Relaxed structures: Cd3HgZn2Te6

Hydrostatic pressure was applied to Cd3HgZn2Te6. The atoms and the lattice relaxed at each pressure.

Cd3HgZn2Te6 (P3m1), relaxed in HSE06 (our DFT code):
{"group": "P3m1", "cell": {"a": 4.539, "c": 22.33}, "sites": [["Cd", "1a", 0, 0, 0.3342], ["Cd", "1b", "1/3", "2/3", 0.0065], ["Cd", "1c", "2/3", "1/3", 0.6615], ["Hg", "1a", 0, 0, 0.8342], ["Te", "1a", 0, 0, 0.4612], ["Te", "1a", 0, 0, 0.9607], ["Te", "1b", "1/3", "2/3", 0.1336], ["Te", "1b", "1/3", "2/3", 0.6159], ["Te", "1c", "2/3", "1/3", 0.2883], ["Te", "1c", "2/3", "1/3", 0.7883], ["Zn", "1b", "1/3", "2/3", 0.4966], ["Zn", "1c", "2/3", "1/3", 0.1691]]}

Cd3HgZn2Te6 (P3m1), relaxed in HISS+SOC (our DFT code):
{"group": "P3m1", "cell": {"a": 4.509, "c": 22.193}, "sites": [["Cd", "1a", 0, 0, 0.3342], ["Cd", "1b", "1/3", "2/3", 0.0061], ["Cd", "1c", "2/3", "1/3", 0.662], ["Hg", "1a", 0, 0, 0.8341], ["Te", "1a", 0, 0, 0.4613], ["Te", "1a", 0, 0, 0.9601], ["Te", "1b", "1/3", "2/3", 0.1333], ["Te", "1b", "1/3", "2/3", 0.6162], ["Te", "1c", "2/3", "1/3", 0.2881], ["Te", "1c", "2/3", "1/3", 0.7889], ["Zn", "1b", "1/3", "2/3", 0.4968], ["Zn", "1c", "2/3", "1/3", 0.1689]]}

Cd3HgZn2Te6 (P3m1), relaxed in vdW-DF-C09 (SIESTA):
{"group": "P3m1", "cell": {"a": 4.52, "c": 22.228}, "sites": [["Cd", "1a", 0, 0, 0.3345], ["Cd", "1b", "1/3", "2/3", 0.0075], ["Cd", "1c", "2/3", "1/3", 0.6613], ["Hg", "1a", 0, 0, 0.8342], ["Te", "1a", 0, 0, 0.4612], ["Te", "1a", 0, 0, 0.9609], ["Te", "1b", "1/3", "2/3", 0.1342], ["Te", "1b", "1/3", "2/3", 0.6155], ["Te", "1c", "2/3", "1/3", 0.2885], ["Te", "1c", "2/3", "1/3", 0.7877], ["Zn", "1b", "1/3", "2/3", 0.4957], ["Zn", "1c", "2/3", "1/3", 0.1687]]}

Cd3HgZn2Te6 (P3m1), at 0.5 GPa, relaxed in HSE06 (our DFT code):
{"group": "P3m1", "cell": {"a": 4.521, "c": 22.25}, "sites": [["Cd", "1a", 0, 0, 0.3342], ["Cd", "1b", "1/3", "2/3", 0.0066], ["Cd", "1c", "2/3", "1/3", 0.6615], ["Hg", "1a", 0, 0, 0.8343], ["Te", "1a", 0, 0, 0.4612], ["Te", "1a", 0, 0, 0.9607], ["Te", "1b", "1/3", "2/3", 0.1337], ["Te", "1b", "1/3", "2/3", 0.6157], ["Te", "1c", "2/3", "1/3", 0.2883], ["Te", "1c", "2/3", "1/3", 0.7882], ["Zn", "1b", "1/3", "2/3", 0.4965], ["Zn", "1c", "2/3", "1/3", 0.169]]}

Cd3HgZn2Te6 (P3m1), at 0.5 GPa, relaxed in PBEsol (our DFT code):
{"group": "P3m1", "cell": {"a": 4.47, "c": 22.005}, "sites": [["Cd", "1a", 0, 0, 0.3344], ["Cd", "1b", "1/3", "2/3", 0.0075], ["Cd", "1c", "2/3", "1/3", 0.6611], ["Hg", "1a", 0, 0, 0.8346], ["Te", "1a", 0, 0, 0.4613], ["Te", "1a", 0, 0, 0.9612], ["Te", "1b", "1/3", "2/3", 0.1345], ["Te", "1b", "1/3", "2/3", 0.6149], ["Te", "1c", "2/3", "1/3", 0.2881], ["Te", "1c", "2/3", "1/3", 0.7875], ["Zn", "1b", "1/3", "2/3", 0.4958], ["Zn", "1c", "2/3", "1/3", 0.169]]}

Cd3HgZn2Te6 (P3m1), at 0.5 GPa, relaxed in r2SCAN (our DFT code):
{"group": "P3m1", "cell": {"a": 4.51, "c": 22.235}, "sites": [["Cd", "1a", 0, 0, 0.3344], ["Cd", "1b", "1/3", "2/3", 0.0075], ["Cd", "1c", "2/3", "1/3", 0.661], ["Hg", "1a", 0, 0, 0.8347], ["Te", "1a", 0, 0, 0.4612], ["Te", "1a", 0, 0, 0.9611], ["Te", "1b", "1/3", "2/3", 0.1345], ["Te", "1b", "1/3", "2/3", 0.6148], ["Te", "1c", "2/3", "1/3", 0.288], ["Te", "1c", "2/3", "1/3", 0.7875], ["Zn", "1b", "1/3", "2/3", 0.4961], ["Zn", "1c", "2/3", "1/3", 0.1693]]}

Cd3HgZn2Te6 (P3m1), at 0.5 GPa, relaxed in HISS+SOC (our DFT code):
{"group": "P3m1", "cell": {"a": 4.492, "c": 22.119}, "sites": [["Cd", "1a", 0, 0, 0.3343], ["Cd", "1b", "1/3", "2/3", 0.0062], ["Cd", "1c", "2/3", "1/3", 0.662], ["Hg", "1a", 0, 0, 0.8341], ["Te", "1a", 0, 0, 0.4613], ["Te", "1a", 0, 0, 0.9601], ["Te", "1b", "1/3", "2/3", 0.1334], ["Te", "1b", "1/3", "2/3", 0.616], ["Te", "1c", "2/3", "1/3", 0.2881], ["Te", "1c", "2/3", "1/3", 0.7888], ["Zn", "1b", "1/3", "2/3", 0.4967], ["Zn", "1c", "2/3", "1/3", 0.1688]]}

Cd3HgZn2Te6 (P3m1), at 0.5 GPa, relaxed in vdW-DF-C09 (SIESTA):
{"group": "P3m1", "cell": {"a": 4.501, "c": 22.151}, "sites": [["Cd", "1a", 0, 0, 0.3345], ["Cd", "1b", "1/3", "2/3", 0.0078], ["Cd", "1c", "2/3", "1/3", 0.6612], ["Hg", "1a", 0, 0, 0.8344], ["Te", "1a", 0, 0, 0.4612], ["Te", "1a", 0, 0, 0.9611], ["Te", "1b", "1/3", "2/3", 0.1344], ["Te", "1b", "1/3", "2/3", 0.6152], ["Te", "1c", "2/3", "1/3", 0.2883], ["Te", "1c", "2/3", "1/3", 0.7877], ["Zn", "1b", "1/3", "2/3", 0.4954], ["Zn", "1c", "2/3", "1/3", 0.1686]]}

Cd3HgZn2Te6 (P3m1), at 1 GPa, relaxed in HSE06 (our DFT code):
{"group": "P3m1", "cell": {"a": 4.504, "c": 22.175}, "sites": [["Cd", "1a", 0, 0, 0.3343], ["Cd", "1b", "1/3", "2/3", 0.0068], ["Cd", "1c", "2/3", "1/3", 0.6615], ["Hg", "1a", 0, 0, 0.8344], ["Te", "1a", 0, 0, 0.4612], ["Te", "1a", 0, 0, 0.9607], ["Te", "1b", "1/3", "2/3", 0.1338], ["Te", "1b", "1/3", "2/3", 0.6156], ["Te", "1c", "2/3", "1/3", 0.2882], ["Te", "1c", "2/3", "1/3", 0.7882], ["Zn", "1b", "1/3", "2/3", 0.4963], ["Zn", "1c", "2/3", "1/3", 0.1689]]}

Cd3HgZn2Te6 (P3m1), at 1 GPa, relaxed in PBEsol (our DFT code):
{"group": "P3m1", "cell": {"a": 4.453, "c": 21.938}, "sites": [["Cd", "1a", 0, 0, 0.3345], ["Cd", "1b", "1/3", "2/3", 0.0077], ["Cd", "1c", "2/3", "1/3", 0.661], ["Hg", "1a", 0, 0, 0.8347], ["Te", "1a", 0, 0, 0.4613], ["Te", "1a", 0, 0, 0.9612], ["Te", "1b", "1/3", "2/3", 0.1346], ["Te", "1b", "1/3", "2/3", 0.6148], ["Te", "1c", "2/3", "1/3", 0.2881], ["Te", "1c", "2/3", "1/3", 0.7875], ["Zn", "1b", "1/3", "2/3", 0.4957], ["Zn", "1c", "2/3", "1/3", 0.169]]}

Cd3HgZn2Te6 (P3m1), at 1 GPa, relaxed in r2SCAN (our DFT code):
{"group": "P3m1", "cell": {"a": 4.493, "c": 22.164}, "sites": [["Cd", "1a", 0, 0, 0.3345], ["Cd", "1b", "1/3", "2/3", 0.0076], ["Cd", "1c", "2/3", "1/3", 0.661], ["Hg", "1a", 0, 0, 0.8348], ["Te", "1a", 0, 0, 0.4613], ["Te", "1a", 0, 0, 0.9611], ["Te", "1b", "1/3", "2/3", 0.1345], ["Te", "1b", "1/3", "2/3", 0.6146], ["Te", "1c", "2/3", "1/3", 0.2879], ["Te", "1c", "2/3", "1/3", 0.7874], ["Zn", "1b", "1/3", "2/3", 0.4959], ["Zn", "1c", "2/3", "1/3", 0.1692]]}

Cd3HgZn2Te6 (P3m1), at 1 GPa, relaxed in HISS+SOC (our DFT code):
{"group": "P3m1", "cell": {"a": 4.476, "c": 22.05}, "sites": [["Cd", "1a", 0, 0, 0.3344], ["Cd", "1b", "1/3", "2/3", 0.0064], ["Cd", "1c", "2/3", "1/3", 0.662], ["Hg", "1a", 0, 0, 0.8342], ["Te", "1a", 0, 0, 0.4613], ["Te", "1a", 0, 0, 0.9602], ["Te", "1b", "1/3", "2/3", 0.1335], ["Te", "1b", "1/3", "2/3", 0.6159], ["Te", "1c", "2/3", "1/3", 0.2881], ["Te", "1c", "2/3", "1/3", 0.7887], ["Zn", "1b", "1/3", "2/3", 0.4966], ["Zn", "1c", "2/3", "1/3", 0.1687]]}

Cd3HgZn2Te6 (P3m1), at 1 GPa, relaxed in vdW-DF-C09 (SIESTA):
{"group": "P3m1", "cell": {"a": 4.483, "c": 22.091}, "sites": [["Cd", "1a", 0, 0, 0.3347], ["Cd", "1b", "1/3", "2/3", 0.008], ["Cd", "1c", "2/3", "1/3", 0.6612], ["Hg", "1a", 0, 0, 0.8346], ["Te", "1a", 0, 0, 0.4612], ["Te", "1a", 0, 0, 0.9613], ["Te", "1b", "1/3", "2/3", 0.1345], ["Te", "1b", "1/3", "2/3", 0.615], ["Te", "1c", "2/3", "1/3", 0.2883], ["Te", "1c", "2/3", "1/3", 0.7876], ["Zn", "1b", "1/3", "2/3", 0.4952], ["Zn", "1c", "2/3", "1/3", 0.1684]]}

Cd3HgZn2Te6 (P3m1), at 1.5 GPa, relaxed in HSE06 (our DFT code):
{"group": "P3m1", "cell": {"a": 4.487, "c": 22.104}, "sites": [["Cd", "1a", 0, 0, 0.3344], ["Cd", "1b", "1/3", "2/3", 0.0069], ["Cd", "1c", "2/3", "1/3", 0.6615], ["Hg", "1a", 0, 0, 0.8345], ["Te", "1a", 0, 0, 0.4612], ["Te", "1a", 0, 0, 0.9608], ["Te", "1b", "1/3", "2/3", 0.1339], ["Te", "1b", "1/3", "2/3", 0.6155], ["Te", "1c", "2/3", "1/3", 0.2881], ["Te", "1c", "2/3", "1/3", 0.7881], ["Zn", "1b", "1/3", "2/3", 0.4962], ["Zn", "1c", "2/3", "1/3", 0.1689]]}

Cd3HgZn2Te6 (P3m1), at 1.5 GPa, relaxed in PBEsol (our DFT code):
{"group": "P3m1", "cell": {"a": 4.438, "c": 21.871}, "sites": [["Cd", "1a", 0, 0, 0.3346], ["Cd", "1b", "1/3", "2/3", 0.0078], ["Cd", "1c", "2/3", "1/3", 0.661], ["Hg", "1a", 0, 0, 0.8348], ["Te", "1a", 0, 0, 0.4614], ["Te", "1a", 0, 0, 0.9613], ["Te", "1b", "1/3", "2/3", 0.1347], ["Te", "1b", "1/3", "2/3", 0.6146], ["Te", "1c", "2/3", "1/3", 0.288], ["Te", "1c", "2/3", "1/3", 0.7874], ["Zn", "1b", "1/3", "2/3", 0.4955], ["Zn", "1c", "2/3", "1/3", 0.1689]]}

Cd3HgZn2Te6 (P3m1), at 1.5 GPa, relaxed in r2SCAN (our DFT code):
{"group": "P3m1", "cell": {"a": 4.477, "c": 22.097}, "sites": [["Cd", "1a", 0, 0, 0.3346], ["Cd", "1b", "1/3", "2/3", 0.0078], ["Cd", "1c", "2/3", "1/3", 0.661], ["Hg", "1a", 0, 0, 0.8349], ["Te", "1a", 0, 0, 0.4613], ["Te", "1a", 0, 0, 0.9612], ["Te", "1b", "1/3", "2/3", 0.1346], ["Te", "1b", "1/3", "2/3", 0.6145], ["Te", "1c", "2/3", "1/3", 0.2879], ["Te", "1c", "2/3", "1/3", 0.7874], ["Zn", "1b", "1/3", "2/3", 0.4958], ["Zn", "1c", "2/3", "1/3", 0.1692]]}

Cd3HgZn2Te6 (P3m1), at 1.5 GPa, relaxed in HISS+SOC (our DFT code):
{"group": "P3m1", "cell": {"a": 4.461, "c": 21.985}, "sites": [["Cd", "1a", 0, 0, 0.3344], ["Cd", "1b", "1/3", "2/3", 0.0065], ["Cd", "1c", "2/3", "1/3", 0.662], ["Hg", "1a", 0, 0, 0.8343], ["Te", "1a", 0, 0, 0.4614], ["Te", "1a", 0, 0, 0.9602], ["Te", "1b", "1/3", "2/3", 0.1336], ["Te", "1b", "1/3", "2/3", 0.6158], ["Te", "1c", "2/3", "1/3", 0.288], ["Te", "1c", "2/3", "1/3", 0.7887], ["Zn", "1b", "1/3", "2/3", 0.4964], ["Zn", "1c", "2/3", "1/3", 0.1687]]}

Cd3HgZn2Te6 (P3m1), at 1.5 GPa, relaxed in vdW-DF-C09 (SIESTA):
{"group": "P3m1", "cell": {"a": 4.469, "c": 22.026}, "sites": [["Cd", "1a", 0, 0, 0.3348], ["Cd", "1b", "1/3", "2/3", 0.008], ["Cd", "1c", "2/3", "1/3", 0.6612], ["Hg", "1a", 0, 0, 0.8346], ["Te", "1a", 0, 0, 0.4613], ["Te", "1a", 0, 0, 0.9612], ["Te", "1b", "1/3", "2/3", 0.1345], ["Te", "1b", "1/3", "2/3", 0.615], ["Te", "1c", "2/3", "1/3", 0.2883], ["Te", "1c", "2/3", "1/3", 0.7875], ["Zn", "1b", "1/3", "2/3", 0.4952], ["Zn", "1c", "2/3", "1/3", 0.1685]]}
